Relaxed structures: In2Al5P2As5

The amount of S in In2Al5P2As5 was varied, by putting it in place of one P atom (next to 1 Al and 3 In) in cells of 56 and 28 atoms. In each cell the atoms and the lattice relaxed.

In2Al5P2As5 (R3m), relaxed in r2SCAN:
{"group": "R3m", "cell": {"a": 4.059, "c": 69.73}, "sites": [["Al", "3a", 0, 0, 0.0023], ["Al", "3a", 0, 0, 0.1401], ["Al", "3a", 0, 0, 0.2888], ["Al", "3a", 0, 0, 0.4267], ["Al", "3a", 0, 0, 0.7157], ["As", "3a", 0, 0, 0.0375], ["As", "3a", 0, 0, 0.3241], ["As", "3a", 0, 0, 0.462], ["As", "3a", 0, 0, 0.6108], ["As", "3a", 0, 0, 0.8914], ["In", "3a", 0, 0, 0.573], ["In", "3a", 0, 0, 0.8538], ["P", "3a", 0, 0, 0.1739], ["P", "3a", 0, 0, 0.7498]]}

In2Al5P2As5 (R3m), relaxed in PBEsol:
{"group": "R3m", "cell": {"a": 4.052, "c": 69.553}, "sites": [["Al", "3a", 0, 0, 0.0023], ["Al", "3a", 0, 0, 0.1402], ["Al", "3a", 0, 0, 0.2887], ["Al", "3a", 0, 0, 0.4267], ["Al", "3a", 0, 0, 0.7158], ["As", "3a", 0, 0, 0.0376], ["As", "3a", 0, 0, 0.3241], ["As", "3a", 0, 0, 0.462], ["As", "3a", 0, 0, 0.6107], ["As", "3a", 0, 0, 0.8913], ["In", "3a", 0, 0, 0.5729], ["In", "3a", 0, 0, 0.8538], ["P", "3a", 0, 0, 0.174], ["P", "3a", 0, 0, 0.7499]]}

S substituting for P (next to 1 Al and 3 In) in In2Al5P2As5 (R3m), 12.5% S, relaxed in r2SCAN:
{"group": "R3m", "cell": {"a": 8.117, "c": 69.687}, "sites": [["Al", "3a", 0, 0, 0.0025], ["Al", "3a", 0, 0, 0.1392], ["Al", "3a", 0, 0, 0.2891], ["Al", "3a", 0, 0, 0.4263], ["Al", "3a", 0, 0, 0.7159], ["Al", "9b", 0.0002, 0.5001, 0.7157], ["Al", "9b", 0.0004, 0.5002, 0.2891], ["Al", "9b", 0.0005, 0.5002, 0.1394], ["Al", "9b", 0.1667, 0.3335, 0.3359], ["Al", "9b", 0.167, 0.334, 0.7596], ["As", "3a", 0, 0, 0.0377], ["As", "3a", 0, 0, 0.3243], ["As", "3a", 0, 0, 0.4617], ["As", "3a", 0, 0, 0.6109], ["As", "3a", 0, 0, 0.8916], ["As", "9b", 0, 0.5, 0.6111], ["As", "9b", 0.0001, 0.5001, 0.3243], ["As", "9b", 0.0021, 0.5011, 0.8914], ["As", "9b", 0.1668, 0.3335, 0.371], ["As", "9b", 0.1669, 0.3338, 0.7952], ["In", "3a", 0, 0, 0.573], ["In", "3a", 0, 0, 0.8543], ["In", "9b", 0.0005, 0.5002, 0.5734], ["In", "9b", 0.1726, 0.3452, 0.1874], ["P", "3a", 0, 0, 0.75], ["P", "9b", 0.1667, 0.3334, 0.0832], ["P", "9b", 0.1685, 0.337, 0.5067], ["S", "3a", 0, 0, 0.1732]]}

S substituting for P (next to 1 Al and 3 In) in In2Al5P2As5 (R3m), 12.5% S, relaxed in PBEsol:
{"group": "R3m", "cell": {"a": 8.107, "c": 69.455}, "sites": [["Al", "3a", 0, 0, 0.0024], ["Al", "3a", 0, 0, 0.1395], ["Al", "3a", 0, 0, 0.2891], ["Al", "3a", 0, 0, 0.4261], ["Al", "3a", 0, 0, 0.716], ["Al", "9b", 0.0003, 0.5001, 0.7158], ["Al", "9b", 0.0006, 0.5003, 0.1393], ["Al", "9b", 0.0007, 0.5003, 0.289], ["Al", "9b", 0.1668, 0.3336, 0.3359], ["Al", "9b", 0.1672, 0.3344, 0.7596], ["As", "3a", 0, 0, 0.0377], ["As", "3a", 0, 0, 0.3244], ["As", "3a", 0, 0, 0.4617], ["As", "3a", 0, 0, 0.6106], ["As", "3a", 0, 0, 0.8916], ["As", "9b", 0.0004, 0.5002, 0.3243], ["As", "9b", 0.0027, 0.5014, 0.8914], ["As", "9b", 0.1667, 0.3334, 0.9443], ["As", "9b", 0.1668, 0.3337, 0.3712], ["As", "9b", 0.1671, 0.3342, 0.7952], ["In", "3a", 0, 0, 0.5727], ["In", "3a", 0, 0, 0.8543], ["In", "9b", 0.0008, 0.5004, 0.5734], ["In", "9b", 0.173, 0.3461, 0.1874], ["P", "3a", 0, 0, 0.7502], ["P", "9b", 0, 0.5, 0.7499], ["P", "9b", 0.1687, 0.3375, 0.5067], ["S", "3a", 0, 0, 0.1736]]}

S substituting for P (next to 1 Al and 3 In) in In2Al5P2As5 (R3m), 25% S, relaxed in r2SCAN:
28
Lattice="4.0542 0 0 -2.0271 3.511 0 2.0271 -1.1704 47.0691" pbc="T T T"
Al 4.054 0 0.047
As 4.054 0 2.509
Al 2.027 1.17 3.311
P 2.027 1.17 5.691
Al 0 2.341 6.4
As 0 2.341 8.871
Al 4.054 0 9.654
S 4.054 0 11.941
In 2.027 1.17 13.285
As 2.027 1.17 16.055
In 0 2.341 17.147
As 0 2.341 19.802
Al 4.054 0 20.595
As 4.054 0 23.061
Al 2.027 1.17 23.863
As 2.027 1.17 26.325
Al 0 2.341 27.128
P 0 2.341 29.507
Al 4.054 0 30.217
As 4.054 0 32.681
Al 2.027 1.17 33.477
P 2.027 1.17 35.838
In 0 2.341 36.759
As 0 2.341 39.382
In 4.054 0 40.423
As 4.054 0 43.064
Al 2.027 1.17 43.851
As 2.027 1.17 46.317

S substituting for P (next to 1 Al and 3 In) in In2Al5P2As5 (R3m), 25% S, relaxed in PBEsol:
28
Lattice="4.0516 0 0 -2.0258 3.5088 0 2.0258 -1.1696 46.7659" pbc="T T T"
Al 4.052 0 0.081
As 4.052 0 2.54
Al 2.026 1.17 3.335
P 2.026 1.17 5.713
Al 0 2.339 6.388
As 0 2.339 8.866
Al 4.052 0 9.625
S 4.052 0 11.94
In 2.026 1.17 13.184
As 2.026 1.17 15.879
In 0 2.339 16.968
As 0 2.339 19.607
Al 4.052 0 20.404
As 4.052 0 22.865
Al 2.026 1.17 23.668
As 2.026 1.17 26.126
Al 0 2.339 26.928
P 0 2.339 29.302
Al 4.052 0 30.004
As 4.052 0 32.463
Al 2.026 1.17 33.259
P 2.026 1.17 35.615
In 0 2.339 36.525
As 0 2.339 39.137
In 4.052 0 40.173
As 4.052 0 42.8
Al 2.026 1.17 43.588
As 2.026 1.17 46.049
